Relaxed structures: SnO2

In SnO2, one Sn atom in 8 was replaced by P or Pd. All runs used one cell of 24 atoms, in which the atoms and the lattice relaxed.

SnO2 (Pbcn), relaxed in WC (SIESTA):
{"group": "Pbcn", "cell": {"a": 4.821, "b": 5.77, "c": 5.285}, "sites": [["O", "8d", 0.2339, 0.0983, 0.5735], ["Sn", "4c", 0, 0.173, 0.25]]}

P substituting for Sn in SnO2 (Pbcn), 1 in 8, relaxed in r2SCAN (our DFT code):
24
Lattice="-4.7715 0 -5.2626 4.6039 0 -5.1118 4.6877 -5.6751 0.0754" pbc="T T T"
Sn 2.197 -3.815 -9.04
Sn -0.141 -0.911 -8.958
O 3.294 -2.194 -8.202
O 3.646 -4.994 -7.834
O 1.132 -3.389 -7.332
O 0.92 -0.512 -7.232
O 5.658 -3.65 -7.124
Sn 2.307 -1.875 -6.464
P 4.583 -4.763 -6.409
O 3.508 -3.65 -5.694
O -1.129 -0.512 -5.735
O -1.341 -3.389 -5.635
O 3.503 -0.585 -5.43
O 5.52 -4.994 -4.983
O 1.006 -5.085 -4.772
O 1.257 -2.275 -4.756
O 5.872 -2.194 -4.615
Sn -0.069 -0.911 -4.01
Sn 2.281 -3.842 -3.853
O 3.556 -5.085 -2.933
O 3.305 -2.275 -2.95
O 1.059 -0.585 -2.276
Sn 4.667 -4.74 -1.221
Sn 2.255 -1.875 -1.241

P substituting for Sn in SnO2 (Pbcn), 1 in 8, relaxed in PBEsol (our DFT code):
24
Lattice="-4.7818 0 -5.2705 4.6127 0 -5.1185 4.6972 -5.68 0.076" pbc="T T T"
Sn 2.201 -3.826 -9.052
Sn -0.144 -0.918 -8.971
O 3.302 -2.205 -8.213
O 3.64 -5.003 -7.857
O 1.124 -3.376 -7.358
O 0.911 -0.491 -7.237
O 5.664 -3.651 -7.133
Sn 2.316 -1.87 -6.472
P 4.592 -4.779 -6.417
O 3.519 -3.651 -5.701
O -1.123 -0.491 -5.749
O -1.335 -3.376 -5.628
O 3.497 -0.565 -5.424
O 5.543 -5.003 -4.977
O 1.02 -5.111 -4.792
O 1.253 -2.291 -4.77
O 5.881 -2.205 -4.622
Sn -0.067 -0.918 -4.016
Sn 2.285 -3.857 -3.858
O 3.55 -5.111 -2.923
O 3.317 -2.291 -2.946
O 1.073 -0.565 -2.291
Sn 4.676 -4.734 -1.223
Sn 2.254 -1.87 -1.244

P substituting for Sn in SnO2 (Pbcn), 1 in 8, relaxed in r2SCAN+D3(BJ)-ATM (our DFT code):
24
Lattice="-4.7636 0 -5.2552 4.594 0 -5.1025 4.6788 -5.6609 0.0764" pbc="T T T"
Sn 2.191 -3.812 -9.025
Sn -0.143 -0.91 -8.943
O 3.288 -2.192 -8.189
O 3.636 -4.982 -7.822
O 1.125 -3.376 -7.322
O 0.917 -0.507 -7.22
O 5.646 -3.638 -7.112
Sn 2.303 -1.871 -6.454
P 4.573 -4.753 -6.397
O 3.5 -3.638 -5.683
O -1.129 -0.507 -5.727
O -1.337 -3.376 -5.625
O 3.492 -0.58 -5.418
O 5.51 -4.982 -4.973
O 1.006 -5.076 -4.767
O 1.252 -2.271 -4.749
O 5.858 -2.192 -4.606
Sn -0.069 -0.91 -4.004
Sn 2.276 -3.834 -3.846
O 3.546 -5.076 -2.925
O 3.299 -2.271 -2.943
O 1.059 -0.58 -2.274
Sn 4.658 -4.726 -1.218
Sn 2.248 -1.871 -1.238

P substituting for Sn in SnO2 (Pbcn), 1 in 8, relaxed in WC (SIESTA):
24
Lattice="-4.8599 0 -5.3083 4.669 0 -5.1378 4.7645 -5.6947 0.0852" pbc="T T T"
Sn 2.215 -3.887 -9.098
Sn -0.16 -0.954 -9.01
O 3.349 -2.252 -8.241
O 3.677 -5.025 -7.896
O 1.106 -3.332 -7.426
O 0.91 -0.463 -7.278
O 5.72 -3.635 -7.17
Sn 2.354 -1.839 -6.502
P 4.645 -4.777 -6.444
O -1.149 -0.463 -5.78
O 3.57 -3.635 -5.717
O -1.344 -3.332 -5.631
O 3.504 -0.504 -5.399
O 5.613 -5.025 -4.992
O 1.06 -5.187 -4.858
O 1.258 -2.337 -4.812
O 5.941 -2.252 -4.646
Sn -0.078 -0.954 -4.047
Sn 2.311 -3.91 -3.875
O 3.562 -5.187 -2.892
O 3.363 -2.337 -2.937
O 1.118 -0.504 -2.351
Sn 4.741 -4.705 -1.221
Sn 2.267 -1.839 -1.247

Pd substituting for Sn in SnO2 (Pbcn), 1 in 8, relaxed in r2SCAN (our DFT code):
24
Lattice="-4.7184 0 -5.247 4.6775 0 -5.21 4.698 -5.7183 0.0185" pbc="T T T"
Sn 2.313 -3.79 -9.141
Sn -0.043 -0.931 -9.127
O 3.385 -2.214 -8.266
O 3.594 -5.091 -8.207
O 1.235 -3.453 -7.427
O 1.059 -0.588 -7.404
Pd 4.672 -4.865 -6.517
Sn 2.365 -1.933 -6.514
O -1.11 -0.588 -5.667
O -1.286 -3.453 -5.644
O 3.46 -3.499 -5.625
O 3.59 -0.602 -5.601
O 1.059 -5.111 -4.825
O 5.751 -5.091 -4.828
O 1.263 -2.257 -4.816
O 5.96 -2.214 -4.768
Sn 2.334 -3.834 -3.912
Sn -0.008 -0.931 -3.944
O 3.608 -5.111 -3
O 3.405 -2.257 -3.008
O 1.207 -3.499 -2.199
O 1.078 -0.602 -2.224
Sn 4.693 -4.77 -1.289
Sn 2.303 -1.933 -1.31

Pd substituting for Sn in SnO2 (Pbcn), 1 in 8, relaxed in PBEsol (our DFT code):
24
Lattice="-4.7309 0 -5.2569 4.6833 0 -5.2138 4.7071 -5.7192 0.0215" pbc="T T T"
Sn 2.312 -3.803 -9.151
Sn -0.048 -0.939 -9.135
O 3.388 -2.223 -8.272
O 3.597 -5.099 -8.198
O 1.224 -3.439 -7.443
O 1.06 -0.568 -7.413
Pd 4.677 -4.862 -6.523
Sn 2.367 -1.927 -6.52
O -1.12 -0.568 -5.675
O 3.477 -3.494 -5.628
O -1.284 -3.439 -5.645
O 3.585 -0.589 -5.594
O 1.065 -5.127 -4.839
O 5.758 -5.099 -4.847
O 1.258 -2.272 -4.827
O 5.967 -2.223 -4.773
Sn -0.012 -0.939 -3.954
Sn 2.336 -3.845 -3.916
O 3.607 -5.127 -2.992
O 3.413 -2.272 -3.005
O 1.195 -3.494 -2.203
O 1.086 -0.589 -2.238
Sn 4.701 -4.764 -1.287
Sn 2.304 -1.927 -1.311

Pd substituting for Sn in SnO2 (Pbcn), 1 in 8, relaxed in r2SCAN+D3(BJ)-ATM (our DFT code):
24
Lattice="-4.7096 0 -5.2386 4.6689 0 -5.2017 4.6892 -5.7073 0.0185" pbc="T T T"
Sn 2.309 -3.784 -9.126
Sn -0.043 -0.931 -9.112
O 3.38 -2.212 -8.252
O 3.586 -5.082 -8.193
O 1.23 -3.444 -7.416
O 1.059 -0.585 -7.393
Pd 4.664 -4.854 -6.507
Sn 2.36 -1.928 -6.504
O -1.11 -0.585 -5.658
O 3.455 -3.491 -5.616
O -1.281 -3.444 -5.634
O 3.581 -0.599 -5.59
O 1.059 -5.104 -4.818
O 5.741 -5.082 -4.821
O 1.259 -2.255 -4.809
O 5.947 -2.212 -4.761
Sn 2.329 -3.828 -3.906
Sn -0.008 -0.931 -3.938
O 3.599 -5.104 -2.994
O 3.4 -2.255 -3.003
O 1.203 -3.491 -2.196
O 1.078 -0.599 -2.221
Sn 4.684 -4.76 -1.287
Sn 2.298 -1.928 -1.307

Pd substituting for Sn in SnO2 (Pbcn), 1 in 8, relaxed in WC (SIESTA):
24
Lattice="-4.808 0 -5.3013 4.7434 0 -5.2433 4.7757 -5.7332 0.029" pbc="T T T"
Sn 2.331 -3.853 -9.212
Sn -0.06 -0.972 -9.191
O 3.434 -2.263 -8.314
O 3.63 -5.14 -8.221
O 1.21 -3.401 -7.516
O 1.076 -0.525 -7.475
Pd 4.735 -4.851 -6.561
Sn 2.398 -1.9 -6.562
O -1.291 -3.401 -5.664
O -1.157 -0.525 -5.706
O 3.543 -3.476 -5.647
O 3.608 -0.546 -5.594
O 1.092 -5.186 -4.899
O 5.841 -5.14 -4.902
O 1.257 -2.321 -4.878
O 6.037 -2.263 -4.809
Sn -0.02 -0.972 -3.99
Sn 2.364 -3.894 -3.94
O 3.635 -5.186 -2.98
O 3.471 -2.321 -3.001
O 1.119 -0.546 -2.286
O 1.184 -3.476 -2.232
Sn 4.768 -4.741 -1.289
Sn 2.329 -1.9 -1.318
